Relaxed structures: HfC

Films of HfC with (001) faces were cut to different thicknesses. Each has the bulk's composition, and bare surfaces. The in-plane lattice was held at the bulk's, and all atoms relaxed.

The (001) surface of HfC (Fm-3m), 4.6 Å film, relaxed in LDA (VASP):
4
Lattice="3.2373 0 0 0 3.2373 0 0 0 15.2897" pbc="T T F"
C 1.619 1.619 6.549
Hf 0 0 6.566
C 0 0 8.74
Hf 1.619 1.619 8.724

The (001) surface of HfC (Fm-3m), 6.9 Å film, relaxed in LDA (VASP):
6
Lattice="3.2373 0 0 0 3.2373 0 0 0 17.5793" pbc="T T F"
C 1.619 1.619 6.522
Hf 0 0 6.586
C 0 0 8.79
Hf 1.619 1.619 8.79
Hf 0 0 10.993
C 1.619 1.619 11.058

The (001) surface of HfC (Fm-3m), 9.2 Å film, relaxed in LDA (VASP):
8
Lattice="3.2373 0 0 0 3.2373 0 0 0 19.869" pbc="T T F"
C 1.619 1.619 6.5
Hf 0 0 6.586
C 0 0 8.785
Hf 1.619 1.619 8.809
Hf 0 0 11.06
C 1.619 1.619 11.084
Hf 1.619 1.619 13.283
C 0 0 13.369

The (001) surface of HfC (Fm-3m), 11.4 Å film, relaxed in LDA (VASP):
10
Lattice="3.2373 0 0 0 3.2373 0 0 0 22.1587" pbc="T T F"
C 1.619 1.619 6.502
Hf 0 0 6.581
C 0 0 8.776
Hf 1.619 1.619 8.809
Hf 0 0 11.079
C 1.619 1.619 11.079
Hf 1.619 1.619 13.35
C 0 0 13.383
Hf 0 0 15.577
C 1.619 1.619 15.657
